Cubic Li3MgAg4 from first principles

Li3MgAg4 was derived from MgAg (Pm-3m) by replacing 75% of the Mg by Li in an ordered pattern.

The geometry is from PBE (VASP, 520 eV cutoff) under symmetry constraints. Values from the machine-learned potential PET-OMat-S follow a separate relaxation.

Computing times, on virtual CPUs of a shared server
Method | k-points | One run
PBE (VASP) | 7×7×7 | 65 s on 1 CPU
PET-OMat-S | n/a | under 1 s on 1 CPU
One run is the wall time to compute the 8-atom cell from scratch, at fixed geometry with those k-points, plus any analysis of its bands, orbitals and charges, which differs between methods.

The density of states is a broadened average over interpolated bands, and can be 20% or more from the value at the Fermi level itself. The orbitals' densities at the program's own Fermi level add up to more than the PBE density of states. Two such values in three are over 10% too low, and some by half. PBE: This metal's shear constants change too much with the k-mesh or smearing to give.

The crystal is cubic (Im-3m). Its primitive cell in extended XYZ format, in Å:
8
Lattice="3.2266 3.2266 3.2266 -3.2266 3.2266 -3.2266 -3.2266 -3.2266 3.2266" pbc="T T T"
Li 1.613 1.613 1.613
Li -1.613 1.613 1.613
Li -1.613 -1.613 1.613
Mg -1.613 1.613 -1.613
Ag 0 0 0
Ag -3.227 0 0
Ag 0 0 3.227
Ag 0 3.227 0

Method | Formation energy (eV/atom) | Volume per atom (Å³) | Bulk modulus (GPa) | Density of states within 0.4 eV of E_F (states/eV per atom)
PBE | −0.230 | 16.80 | n/a | 0.31
PET-OMat-S | −0.237 | 16.86 | 46 | n/a

It has no band gap in PBE, and the states at the Fermi level are mainly Ag p and Ag d.

At 0 K, PET-OMat-S finds no imaginary vibration in a supercell of 64 atoms. Its PBE energy of mixing from MgAg and LiAg in the Pm-3m structure is +6 meV/atom.